Orthorhombic InVSe4 from first principles

The starting structure is that of WTe2 (Pmn2_1), with Te replaced by Se and W replaced by equal parts of In and V in one ordered arrangement.

The geometry is from PBE+D3(BJ) (VASP, 500 eV cutoff) under symmetry constraints.

Computing times, on virtual CPUs of a shared server
Method | k-points | One run
PBE+D3(BJ) (VASP) | 9×5×3 | 3.7 min on 2 CPUs
One run is the wall time to compute the 12-atom cell from scratch, at fixed geometry with those k-points, plus any analysis of its bands, orbitals and charges, which differs between methods.

The density of states is a broadened average over interpolated bands, and can be 20% or more from the value at the Fermi level itself.

Property | PBE+D3(BJ)
Formation energy (eV/atom) | −0.413
Volume per atom (Å³) | 22.02
Density of states within 0.4 eV of E_F (states/eV per atom) | 0.56

It has no band gap in PBE+D3(BJ), and the states at the Fermi level are mainly V d and Se p.

The crystal is orthorhombic (Pmn21). Its primitive cell in extended XYZ format, in Å:
12
Lattice="3.4654 0 0 0 6.7488 0 0 0 11.2966" pbc="T T T"
V 1.733 2.536 0.143
V 0 4.212 5.792
Se 1.733 4.548 9.881
Se 0 2.2 4.233
Se 1.733 5.084 4.205
Se 0 1.665 9.853
Se 0 6.051 7.331
Se 1.733 0.698 1.683
Se 0 3.681 1.512
Se 1.733 3.068 7.16
In 1.733 0.649 5.68
In 0 6.1 0.032